Relaxed structures: ScVO4

In ScVO4, one Sc atom in 8 was replaced by In or Te. All runs used one cell of 48 atoms, in which the atoms and the lattice relaxed.

ScVO4 (I41/amd), relaxed in CAM-B3LYP (our DFT code):
{"group": "I4_1/amd", "origin": 2, "cell": {"a": 6.772, "c": 6.109}, "sites": [["O", "16h", 0, 0.0583, 0.6983], ["Sc", "4b", 0, 0.25, 0.375], ["V", "4a", 0, 0.25, 0.875]]}

In substituting for Sc in ScVO4 (I41/amd), 1 in 8, relaxed in HSE06 (our DFT code):
{"group": "I-42m", "cell": {"a": 9.587, "c": 12.244}, "sites": [["In", "2b", 0, 0, 0.5], ["O", "8i", 0.0959, 0.0959, 0.8423], ["O", "8i", 0.0982, 0.0982, 0.331], ["O", "8i", 0.1543, 0.1543, 0.0389], ["O", "8i", 0.1549, 0.1549, 0.5328], ["O", "16j", 0.0955, 0.4039, 0.9114], ["O", "16j", 0.1514, 0.3434, 0.713], ["Sc", "2a", 0, 0, 0], ["Sc", "4d", 0, 0.5, 0.25], ["Sc", "8i", 0.2498, 0.2498, 0.3745], ["V", "4c", 0, 0.5, 0], ["V", "4e", 0, 0, 0.246], ["V", "8i", 0.249, 0.249, 0.625]]}

In substituting for Sc in ScVO4 (I41/amd), 1 in 8, relaxed in PBEsol (our DFT code):
{"group": "I-42m", "cell": {"a": 9.584, "c": 12.197}, "sites": [["In", "2b", 0, 0, 0.5], ["O", "8i", 0.0966, 0.0966, 0.8433], ["O", "8i", 0.0993, 0.0993, 0.3311], ["O", "8i", 0.1532, 0.1532, 0.0382], ["O", "8i", 0.1549, 0.1549, 0.5312], ["O", "16j", 0.0962, 0.4031, 0.9105], ["O", "16j", 0.1503, 0.3439, 0.7139], ["Sc", "2a", 0, 0, 0], ["Sc", "4d", 0, 0.5, 0.25], ["Sc", "8i", 0.2499, 0.2499, 0.3744], ["V", "4c", 0, 0.5, 0], ["V", "4e", 0, 0, 0.2458], ["V", "8i", 0.2491, 0.2491, 0.625]]}

In substituting for Sc in ScVO4 (I41/amd), 1 in 8, relaxed in r2SCAN (our DFT code):
{"group": "I-42m", "cell": {"a": 9.596, "c": 12.279}, "sites": [["In", "2b", 0, 0, 0.5], ["O", "8i", 0.0964, 0.0964, 0.8425], ["O", "8i", 0.0986, 0.0986, 0.3318], ["O", "8i", 0.1536, 0.1536, 0.0384], ["O", "8i", 0.1547, 0.1547, 0.5323], ["O", "16j", 0.096, 0.4034, 0.911], ["O", "16j", 0.1509, 0.3439, 0.7135], ["Sc", "2a", 0, 0, 0], ["Sc", "4d", 0, 0.5, 0.25], ["Sc", "8i", 0.2498, 0.2498, 0.3745], ["V", "4c", 0, 0.5, 0], ["V", "4e", 0, 0, 0.2462], ["V", "8i", 0.2491, 0.2491, 0.625]]}

In substituting for Sc in ScVO4 (I41/amd), 1 in 8, relaxed in vdW-DF3-opt2 (Quantum ESPRESSO):
{"group": "I-42m", "cell": {"a": 9.608, "c": 12.291}, "sites": [["In", "2b", 0, 0, 0.5], ["O", "8i", 0.0967, 0.0967, 0.8432], ["O", "8i", 0.0995, 0.0995, 0.3308], ["O", "8i", 0.1531, 0.1531, 0.0386], ["O", "8i", 0.1548, 0.1548, 0.5313], ["O", "16j", 0.0963, 0.4029, 0.9107], ["O", "16j", 0.15, 0.3438, 0.7136], ["Sc", "2a", 0, 0, 0], ["Sc", "4d", 0, 0.5, 0.25], ["Sc", "8i", 0.2499, 0.2499, 0.3744], ["V", "4c", 0, 0.5, 0], ["V", "4e", 0, 0, 0.2457], ["V", "8i", 0.249, 0.249, 0.625]]}

In substituting for Sc in ScVO4 (I41/amd), 1 in 8, relaxed in r2SCAN+rVV10 (our DFT code):
{"group": "I-42m", "cell": {"a": 9.569, "c": 12.255}, "sites": [["In", "2b", 0, 0, 0.5], ["O", "8i", 0.0965, 0.0965, 0.8426], ["O", "8i", 0.0988, 0.0988, 0.3319], ["O", "8i", 0.1534, 0.1534, 0.0382], ["O", "8i", 0.1546, 0.1546, 0.5322], ["O", "16j", 0.0961, 0.4032, 0.9109], ["O", "16j", 0.1506, 0.344, 0.7136], ["Sc", "2a", 0, 0, 0], ["Sc", "4d", 0, 0.5, 0.25], ["Sc", "8i", 0.2499, 0.2499, 0.3745], ["V", "4c", 0, 0.5, 0], ["V", "4e", 0, 0, 0.2462], ["V", "8i", 0.2491, 0.2491, 0.625]]}

In substituting for Sc in ScVO4 (I41/amd), 1 in 8, relaxed in CAM-B3LYP (our DFT code):
{"group": "I-42m", "cell": {"a": 9.58, "c": 12.269}, "sites": [["In", "2b", 0, 0, 0.5], ["O", "8i", 0.0958, 0.0958, 0.8423], ["O", "8i", 0.0981, 0.0981, 0.3305], ["O", "8i", 0.1545, 0.1545, 0.0391], ["O", "8i", 0.1547, 0.1547, 0.5331], ["O", "16j", 0.0955, 0.404, 0.9117], ["O", "16j", 0.1514, 0.3432, 0.7127], ["Sc", "2a", 0, 0, 0], ["Sc", "4d", 0, 0.5, 0.25], ["Sc", "8i", 0.2498, 0.2498, 0.3745], ["V", "4c", 0, 0.5, 0], ["V", "4e", 0, 0, 0.2459], ["V", "8i", 0.2489, 0.2489, 0.625]]}

In substituting for Sc in ScVO4 (I41/amd), 1 in 8, relaxed in LDA (SIESTA):
{"group": "I-42m", "cell": {"a": 9.503, "c": 12.122}, "sites": [["In", "2b", 0, 0, 0.5], ["O", "8i", 0.0968, 0.0968, 0.8448], ["O", "8i", 0.1, 0.1, 0.3308], ["O", "8i", 0.1528, 0.1528, 0.0378], ["O", "8i", 0.1553, 0.1553, 0.5296], ["O", "16j", 0.0963, 0.4028, 0.9096], ["O", "16j", 0.1494, 0.3434, 0.7148], ["Sc", "2a", 0, 0, 0], ["Sc", "4d", 0, 0.5, 0.25], ["Sc", "8i", 0.25, 0.25, 0.8743], ["V", "4c", 0, 0.5, 0], ["V", "4e", 0, 0, 0.2452], ["V", "8i", 0.2491, 0.2491, 0.6251]]}

Te substituting for Sc in ScVO4 (I41/amd), 1 in 8, spin-polarized, relaxed in HSE06 (our DFT code):
{"group": "Fmm2", "cell": {"a": 13.588, "b": 13.596, "c": 12.355}, "sites": [["O", "8c", 0, 0.1001, 0.201], ["O", "8c", 0, 0.1008, 0.7202], ["O", "8c", 0, 0.1538, 0.9186], ["O", "8c", 0, 0.1558, 0.4107], ["O", "8d", 0.0905, 0, 0.5264], ["O", "8d", 0.0965, 0, 0.0333], ["O", "8d", 0.1486, 0, 0.8344], ["O", "8d", 0.1641, 0, 0.3398], ["O", "16e", 0.0966, 0.2477, 0.589], ["O", "16e", 0.1542, 0.2479, 0.2871], ["O", "16e", 0.2461, 0.0958, 0.6594], ["O", "16e", 0.248, 0.1543, 0.9625], ["Sc", "4a", 0, 0, 0.8824], ["Sc", "8b", 0.25, 0.25, 0.1257], ["Sc", "8c", 0, 0.2467, 0.2512], ["Sc", "8d", 0.249, 0, 0.9968], ["Te", "4a", 0, 0, 0.4004], ["V", "4a", 0, 0, 0.1219], ["V", "4a", 0, 0, 0.6408], ["V", "8b", 0.25, 0.25, 0.375], ["V", "8c", 0, 0.249, 0.0039], ["V", "8d", 0.2446, 0, 0.7477]]}

Te substituting for Sc in ScVO4 (I41/amd), 1 in 8, spin-polarized, relaxed in PBEsol (our DFT code):
{"group": "Fmm2", "cell": {"a": 13.548, "b": 13.594, "c": 12.297}, "sites": [["O", "8c", 0, 0.0999, 0.7034], ["O", "8c", 0, 0.1002, 0.2221], ["O", "8c", 0, 0.1521, 0.4184], ["O", "8c", 0, 0.1567, 0.9077], ["O", "8d", 0.0907, 0, 0.0291], ["O", "8d", 0.0978, 0, 0.5327], ["O", "8d", 0.1494, 0, 0.3365], ["O", "8d", 0.1612, 0, 0.842], ["O", "16e", 0.0973, 0.2475, 0.0902], ["O", "16e", 0.1534, 0.2486, 0.7864], ["O", "16e", 0.2471, 0.0965, 0.1593], ["O", "16e", 0.2487, 0.1535, 0.464], ["Sc", "4a", 0, 0, 0.3807], ["Sc", "8b", 0.25, 0.25, 0.1262], ["Sc", "8c", 0, 0.2472, 0.7503], ["Sc", "8d", 0.2496, 0, 0.9984], ["Te", "4a", 0, 0, 0.8939], ["V", "4a", 0, 0, 0.1399], ["V", "4a", 0, 0, 0.6209], ["V", "8b", 0.25, 0.25, 0.3755], ["V", "8c", 0, 0.249, 0.5033], ["V", "8d", 0.2458, 0, 0.2482]]}

Te substituting for Sc in ScVO4 (I41/amd), 1 in 8, spin-polarized, relaxed in r2SCAN (our DFT code):
{"group": "Fmm2", "cell": {"a": 13.585, "b": 13.612, "c": 12.39}, "sites": [["O", "8c", 0, 0.1007, 0.7014], ["O", "8c", 0, 0.1008, 0.2214], ["O", "8c", 0, 0.153, 0.4185], ["O", "8c", 0, 0.1559, 0.9097], ["O", "8d", 0.0907, 0, 0.0274], ["O", "8d", 0.0972, 0, 0.5332], ["O", "8d", 0.1489, 0, 0.3356], ["O", "8d", 0.1627, 0, 0.8408], ["O", "16e", 0.0971, 0.2472, 0.0896], ["O", "16e", 0.1537, 0.2481, 0.7869], ["O", "16e", 0.2464, 0.0963, 0.1594], ["O", "16e", 0.2482, 0.1538, 0.4633], ["Sc", "4a", 0, 0, 0.382], ["Sc", "8b", 0.25, 0.25, 0.1261], ["Sc", "8c", 0, 0.2469, 0.7511], ["Sc", "8d", 0.2496, 0, 0.4977], ["Te", "4a", 0, 0, 0.8991], ["V", "4a", 0, 0, 0.141], ["V", "4a", 0, 0, 0.6217], ["V", "8b", 0.25, 0.25, 0.3753], ["V", "8c", 0, 0.2491, 0.5039], ["V", "8d", 0.2451, 0, 0.2481]]}

Te substituting for Sc in ScVO4 (I41/amd), 1 in 8, spin-polarized, relaxed in r2SCAN+rVV10 (our DFT code):
{"group": "Fmm2", "cell": {"a": 13.54, "b": 13.574, "c": 12.364}, "sites": [["O", "8c", 0, 0.1007, 0.7018], ["O", "8c", 0, 0.1008, 0.2216], ["O", "8c", 0, 0.1528, 0.4183], ["O", "8c", 0, 0.1559, 0.9093], ["O", "8d", 0.0908, 0, 0.0274], ["O", "8d", 0.0975, 0, 0.5333], ["O", "8d", 0.149, 0, 0.336], ["O", "8d", 0.162, 0, 0.8407], ["O", "16e", 0.0973, 0.2471, 0.0897], ["O", "16e", 0.1535, 0.2481, 0.7868], ["O", "16e", 0.2464, 0.0964, 0.1593], ["O", "16e", 0.2482, 0.1536, 0.4635], ["Sc", "4a", 0, 0, 0.3816], ["Sc", "8b", 0.25, 0.25, 0.1262], ["Sc", "8c", 0, 0.2471, 0.7512], ["Sc", "8d", 0.2498, 0, 0.498], ["Te", "4a", 0, 0, 0.8981], ["V", "4a", 0, 0, 0.1408], ["V", "4a", 0, 0, 0.6217], ["V", "8b", 0.25, 0.25, 0.3754], ["V", "8c", 0, 0.2491, 0.5038], ["V", "8d", 0.2453, 0, 0.2481]]}

Te substituting for Sc in ScVO4 (I41/amd), 1 in 8, spin-polarized, relaxed in CAM-B3LYP (our DFT code):
{"group": "Fmm2", "cell": {"a": 13.589, "b": 13.598, "c": 12.382}, "sites": [["O", "8c", 0, 0.0906, 0.4739], ["O", "8c", 0, 0.0963, 0.9665], ["O", "8c", 0, 0.1479, 0.1664], ["O", "8c", 0, 0.1654, 0.6606], ["O", "8d", 0.1001, 0, 0.7994], ["O", "8d", 0.1009, 0, 0.2803], ["O", "8d", 0.1539, 0, 0.0814], ["O", "8d", 0.156, 0, 0.5886], ["O", "16e", 0.0958, 0.2459, 0.3407], ["O", "16e", 0.1544, 0.2479, 0.0378], ["O", "16e", 0.2479, 0.1543, 0.7126], ["O", "16e", 0.2479, 0.0965, 0.4112], ["Sc", "4a", 0, 0, 0.117], ["Sc", "8b", 0.25, 0.25, 0.3745], ["Sc", "8c", 0, 0.2487, 0.0028], ["Sc", "8d", 0.2465, 0, 0.748], ["Te", "4a", 0, 0, 0.5981], ["V", "4a", 0, 0, 0.3589], ["V", "4a", 0, 0, 0.8779], ["V", "8b", 0.25, 0.25, 0.1251], ["V", "8c", 0, 0.244, 0.2524], ["V", "8d", 0.2487, 0, 0.9958]]}
